Relaxed structures: SrZn3Ga

In SrZn3Ga, every Zn atom was replaced by Ag or Hg. Each began in the structure of SrZn3Ga, and the atoms and the lattice relaxed within its symmetry.

SrZn3Ga (I4mm), relaxed in GAM (VASP):
{"group": "I4mm", "cell": {"a": 4.461, "c": 11.035}, "sites": [["Ga", "2a", 0, 0, 0.3819], ["Sr", "2a", 0, 0, 0.0002], ["Zn", "2a", 0, 0, 0.6143], ["Zn", "4b", 0, 0.5, 0.2502]]}

SrAg3Ga (I4mm), relaxed in PBEsol (VASP):
{"group": "I4mm", "cell": {"a": 4.675, "c": 10.063}, "sites": [["Ag", "2a", 0, 0, 0.6141], ["Ag", "4b", 0, 0.5, 0.2579], ["Ga", "2a", 0, 0, 0.3642], ["Sr", "2a", 0, 0, 0.0028]]}

SrAg3Ga (I4mm), relaxed in GAM (VASP):
{"group": "I4mm", "cell": {"a": 4.99, "c": 10.285}, "sites": [["Ag", "2a", 0, 0, 0.6153], ["Ag", "4b", 0, 0.5, 0.2582], ["Ga", "2a", 0, 0, 0.3619], ["Sr", "2a", 0, 0, 0.0032]]}

SrHg3Ga (I4mm), relaxed in PBEsol (VASP):
{"group": "I4mm", "cell": {"a": 4.649, "c": 11.447}, "sites": [["Ga", "2a", 0, 0, 0.3773], ["Hg", "2a", 0, 0, 0.6034], ["Hg", "4b", 0, 0.5, 0.2581], ["Sr", "2a", 0, 0, 0.9999]]}

SrHg3Ga (I4mm), relaxed in GAM (VASP) (doubtful: it relaxed to a cell whose proportions differ from the given one's by over 8%):
{"group": "I4mm", "cell": {"a": 4.794, "c": 13.434}, "sites": [["Ga", "2a", 0, 0, 0.3867], ["Hg", "2a", 0, 0, 0.5986], ["Hg", "4b", 0, 0.5, 0.2568], ["Sr", "2a", 0, 0, 0.998]]}

SrAg3Ga (I4mm), held on the lattice of SrZn3Ga, relaxed in r2SCAN (VASP):
{"group": "I4mm", "cell": {"a": 4.35, "c": 10.609}, "sites": [["Ag", "2a", 0, 0, 0.6063], ["Ag", "4b", 0, 0.5, 0.2564], ["Ga", "2a", 0, 0, 0.3769], ["Sr", "2a", 0, 0, 0.0009]]}

SrAg3Ga (I4mm), held on the lattice of SrZn3Ga, relaxed in PBEsol (VASP):
{"group": "I4mm", "cell": {"a": 4.311, "c": 10.536}, "sites": [["Ag", "2a", 0, 0, 0.6064], ["Ag", "4b", 0, 0.5, 0.2558], ["Ga", "2a", 0, 0, 0.3774], ["Sr", "2a", 0, 0, 0.0014]]}

SrAg3Ga (I4mm), held on the lattice of SrZn3Ga, relaxed in GAM (VASP):
{"group": "I4mm", "cell": {"a": 4.461, "c": 11.034}, "sites": [["Ag", "2a", 0, 0, 0.6055], ["Ag", "4b", 0, 0.5, 0.2561], ["Ga", "2a", 0, 0, 0.3803], ["Sr", "2a", 0, 0, 0.9987]]}
